Relaxed structures: Zr4MoIn3

One point defect at a time was put into Zr4MoIn3: Zr vacancy (12-fold site); Mo-on-Zr antisite (12-fold site); In vacancy (13-fold site). The perfect cell has 32 atoms. Its lattice was held, and the atoms relaxed.

Zr4MoIn3 (P4/mmm), relaxed in r2SCAN+D3(BJ):
{"group": "P4/mmm", "cell": {"a": 3.367, "c": 14.87}, "sites": [["In", "1d", 0.5, 0.5, 0.5], ["In", "2h", 0.5, 0.5, 0.2343], ["Mo", "1c", 0.5, 0.5, 0], ["Zr", "2g", 0, 0, 0.1026], ["Zr", "2g", 0, 0, 0.3651]]}

A neutral Zr vacancy (12-fold site) in Zr4MoIn3 (P4/mmm), 32-atom cell, relaxed in r2SCAN:
{"group": "I4mm", "cell": {"a": 6.762, "c": 29.976}, "sites": [["In", "8c", 0.2376, 0.2376, 0.2472], ["In", "8c", 0.2381, 0.2381, 0.1206], ["In", "8c", 0.2474, 0.2474, 0.8816], ["Mo", "8c", 0.2493, 0.2493, 0.5007], ["Zr", "2a", 0, 0, 0.0498], ["Zr", "2a", 0, 0, 0.3187], ["Zr", "2a", 0, 0, 0.4495], ["Zr", "2a", 0, 0, 0.5538], ["Zr", "2a", 0, 0, 0.6839], ["Zr", "2a", 0, 0, 0.813], ["Zr", "2a", 0, 0, 0.9491], ["Zr", "4b", 0, 0.5, 0.0532], ["Zr", "4b", 0, 0.5, 0.1831], ["Zr", "4b", 0, 0.5, 0.314], ["Zr", "4b", 0, 0.5, 0.4493]]}

A neutral Zr vacancy (12-fold site) in Zr4MoIn3 (P4/mmm), 32-atom cell, relaxed in PBEsol:
{"group": "I4mm", "cell": {"a": 6.675, "c": 29.827}, "sites": [["In", "8c", 0.2371, 0.2371, 0.2471], ["In", "8c", 0.2374, 0.2374, 0.121], ["In", "8c", 0.2469, 0.2469, 0.8813], ["Mo", "8c", 0.2492, 0.2492, 0.5009], ["Zr", "2a", 0, 0, 0.0499], ["Zr", "2a", 0, 0, 0.3185], ["Zr", "2a", 0, 0, 0.4495], ["Zr", "2a", 0, 0, 0.5538], ["Zr", "2a", 0, 0, 0.6839], ["Zr", "2a", 0, 0, 0.8124], ["Zr", "2a", 0, 0, 0.9494], ["Zr", "4b", 0, 0.5, 0.0532], ["Zr", "4b", 0, 0.5, 0.1833], ["Zr", "4b", 0, 0.5, 0.3138], ["Zr", "4b", 0, 0.5, 0.4494]]}

A neutral Zr vacancy (12-fold site) in Zr4MoIn3 (P4/mmm), 32-atom cell, relaxed in r2SCAN+D3(BJ):
{"group": "I4mm", "cell": {"a": 6.734, "c": 29.74}, "sites": [["In", "8c", 0.2366, 0.2366, 0.247], ["In", "8c", 0.2376, 0.2376, 0.1208], ["In", "8c", 0.247, 0.247, 0.8815], ["Mo", "8c", 0.2493, 0.2493, 0.5008], ["Zr", "2a", 0, 0, 0.05], ["Zr", "2a", 0, 0, 0.3188], ["Zr", "2a", 0, 0, 0.4493], ["Zr", "2a", 0, 0, 0.5543], ["Zr", "2a", 0, 0, 0.684], ["Zr", "2a", 0, 0, 0.8126], ["Zr", "2a", 0, 0, 0.9489], ["Zr", "4b", 0, 0.5, 0.0535], ["Zr", "4b", 0, 0.5, 0.1832], ["Zr", "4b", 0, 0.5, 0.3139], ["Zr", "4b", 0, 0.5, 0.449]]}

A neutral Mo-on-Zr antisite (12-fold site) in Zr4MoIn3 (P4/mmm), 32-atom cell, relaxed in r2SCAN:
{"group": "I4mm", "cell": {"a": 6.762, "c": 29.976}, "sites": [["In", "8c", 0.226, 0.226, 0.2477], ["In", "8c", 0.2391, 0.2391, 0.8818], ["In", "8c", 0.2453, 0.2453, 0.6193], ["Mo", "2a", 0, 0, 0.1727], ["Mo", "8c", 0.2497, 0.2497, 0.501], ["Zr", "2a", 0, 0, 0.0548], ["Zr", "2a", 0, 0, 0.3237], ["Zr", "2a", 0, 0, 0.4472], ["Zr", "2a", 0, 0, 0.5509], ["Zr", "2a", 0, 0, 0.6904], ["Zr", "2a", 0, 0, 0.8093], ["Zr", "2a", 0, 0, 0.9518], ["Zr", "4b", 0, 0.5, 0.052], ["Zr", "4b", 0, 0.5, 0.1831], ["Zr", "4b", 0, 0.5, 0.3156], ["Zr", "4b", 0, 0.5, 0.4492]]}

A neutral Mo-on-Zr antisite (12-fold site) in Zr4MoIn3 (P4/mmm), 32-atom cell, relaxed in PBEsol:
{"group": "I4mm", "cell": {"a": 6.675, "c": 29.827}, "sites": [["In", "8c", 0.2279, 0.2279, 0.2478], ["In", "8c", 0.2396, 0.2396, 0.8816], ["In", "8c", 0.2466, 0.2466, 0.6195], ["Mo", "2a", 0, 0, 0.174], ["Mo", "8c", 0.2496, 0.2496, 0.5009], ["Zr", "2a", 0, 0, 0.0542], ["Zr", "2a", 0, 0, 0.323], ["Zr", "2a", 0, 0, 0.4474], ["Zr", "2a", 0, 0, 0.5512], ["Zr", "2a", 0, 0, 0.6901], ["Zr", "2a", 0, 0, 0.8091], ["Zr", "2a", 0, 0, 0.9516], ["Zr", "4b", 0, 0.5, 0.0519], ["Zr", "4b", 0, 0.5, 0.1833], ["Zr", "4b", 0, 0.5, 0.3155], ["Zr", "4b", 0, 0.5, 0.4493]]}

A neutral Mo-on-Zr antisite (12-fold site) in Zr4MoIn3 (P4/mmm), 32-atom cell, relaxed in r2SCAN+D3(BJ):
{"group": "I4mm", "cell": {"a": 6.734, "c": 29.74}, "sites": [["In", "8c", 0.226, 0.226, 0.2477], ["In", "8c", 0.2389, 0.2389, 0.8818], ["In", "8c", 0.245, 0.245, 0.6193], ["Mo", "2a", 0, 0, 0.1726], ["Mo", "8c", 0.2497, 0.2497, 0.501], ["Zr", "2a", 0, 0, 0.0552], ["Zr", "2a", 0, 0, 0.3237], ["Zr", "2a", 0, 0, 0.4469], ["Zr", "2a", 0, 0, 0.5511], ["Zr", "2a", 0, 0, 0.6905], ["Zr", "2a", 0, 0, 0.8091], ["Zr", "2a", 0, 0, 0.9517], ["Zr", "4b", 0, 0.5, 0.0522], ["Zr", "4b", 0, 0.5, 0.1831], ["Zr", "4b", 0, 0.5, 0.3155], ["Zr", "4b", 0, 0.5, 0.449]]}

A neutral In vacancy (13-fold site) in Zr4MoIn3 (P4/mmm), 32-atom cell, relaxed in r2SCAN:
{"group": "I4mm", "cell": {"a": 6.762, "c": 29.976}, "sites": [["In", "2a", 0, 0, 0.1339], ["In", "2a", 0, 0, 0.4974], ["In", "2a", 0, 0, 0.6316], ["In", "2a", 0, 0, 0.8653], ["In", "2a", 0, 0, 0.998], ["In", "4b", 0, 0.5, 0.1325], ["In", "4b", 0, 0.5, 0.3677], ["In", "4b", 0, 0.5, 0.4983], ["Mo", "2a", 0, 0, 0.2464], ["Mo", "2a", 0, 0, 0.7559], ["Mo", "4b", 0, 0.5, 0.2523], ["Zr", "8c", 0.2405, 0.2405, 0.3039], ["Zr", "8c", 0.2473, 0.2473, 0.7003], ["Zr", "8c", 0.2475, 0.2475, 0.4307], ["Zr", "8c", 0.2494, 0.2494, 0.0657]]}

A neutral In vacancy (13-fold site) in Zr4MoIn3 (P4/mmm), 32-atom cell, relaxed in PBEsol:
{"group": "I4mm", "cell": {"a": 6.675, "c": 29.827}, "sites": [["In", "2a", 0, 0, 0.1336], ["In", "2a", 0, 0, 0.4976], ["In", "2a", 0, 0, 0.6315], ["In", "2a", 0, 0, 0.8658], ["In", "2a", 0, 0, 0.9977], ["In", "4b", 0, 0.5, 0.1322], ["In", "4b", 0, 0.5, 0.3679], ["In", "4b", 0, 0.5, 0.4981], ["Mo", "2a", 0, 0, 0.2473], ["Mo", "2a", 0, 0, 0.756], ["Mo", "4b", 0, 0.5, 0.2526], ["Zr", "8c", 0.2407, 0.2407, 0.3039], ["Zr", "8c", 0.2469, 0.2469, 0.4306], ["Zr", "8c", 0.2472, 0.2472, 0.7005], ["Zr", "8c", 0.2492, 0.2492, 0.0655]]}

A neutral In vacancy (13-fold site) in Zr4MoIn3 (P4/mmm), 32-atom cell, relaxed in r2SCAN+D3(BJ):
{"group": "I4mm", "cell": {"a": 6.734, "c": 29.74}, "sites": [["In", "2a", 0, 0, 0.1338], ["In", "2a", 0, 0, 0.4975], ["In", "2a", 0, 0, 0.6316], ["In", "2a", 0, 0, 0.8654], ["In", "2a", 0, 0, 0.9978], ["In", "4b", 0, 0.5, 0.1325], ["In", "4b", 0, 0.5, 0.3677], ["In", "4b", 0, 0.5, 0.4982], ["Mo", "2a", 0, 0, 0.2465], ["Mo", "2a", 0, 0, 0.7559], ["Mo", "4b", 0, 0.5, 0.2524], ["Zr", "8c", 0.2402, 0.2402, 0.3042], ["Zr", "8c", 0.2468, 0.2468, 0.4307], ["Zr", "8c", 0.2473, 0.2473, 0.7001], ["Zr", "8c", 0.2492, 0.2492, 0.0657]]}
